Relaxed structures: Pb2SnSe3

Hydrostatic pressure was applied to Pb2SnSe3. The atoms and the lattice relaxed at each pressure.

Pb2SnSe3 (Pmmm), unstable to distortion according to a learned potential, relaxed in PBEsol (VASP):
{"group": "Pmmm", "cell": {"a": 3.672, "b": 7.352, "c": 11.031}, "sites": [["Pb", "1a", 0, 0, 0], ["Pb", "1e", 0, 0.5, 0], ["Pb", "2q", 0, 0, 0.3325], ["Se", "2p", 0.5, 0.2599, 0.5], ["Se", "4v", 0.5, 0.2518, 0.1697], ["Sn", "2r", 0, 0.5, 0.3355]]}

Pb2SnSe3 (Pmmm), at 1.5 GPa, relaxed in PBEsol (VASP):
{"group": "Pmmm", "cell": {"a": 3.641, "b": 7.291, "c": 10.942}, "sites": [["Pb", "1a", 0, 0, 0], ["Pb", "1e", 0, 0.5, 0], ["Pb", "2q", 0, 0, 0.3333], ["Se", "2p", 0.5, 0.2599, 0.5], ["Se", "4v", 0.5, 0.2521, 0.1698], ["Sn", "2r", 0, 0.5, 0.3348]]}

Pb2SnSe3 (Pmmm), at 3 GPa, relaxed in PBEsol (VASP):
{"group": "Pmmm", "cell": {"a": 3.613, "b": 7.237, "c": 10.865}, "sites": [["Pb", "1a", 0, 0, 0], ["Pb", "1e", 0, 0.5, 0], ["Pb", "2q", 0, 0, 0.3338], ["Se", "2p", 0.5, 0.2603, 0.5], ["Se", "4v", 0.5, 0.2521, 0.1699], ["Sn", "2r", 0, 0.5, 0.3343]]}

Pb2SnSe3 (Pmmm), at 4.5 GPa, relaxed in PBEsol (VASP):
{"group": "Pmmm", "cell": {"a": 3.589, "b": 7.19, "c": 10.794}, "sites": [["Pb", "1a", 0, 0, 0], ["Pb", "1e", 0, 0.5, 0], ["Pb", "2q", 0, 0, 0.3343], ["Se", "2p", 0.5, 0.2608, 0.5], ["Se", "4v", 0.5, 0.252, 0.17], ["Sn", "2r", 0, 0.5, 0.3339]]}
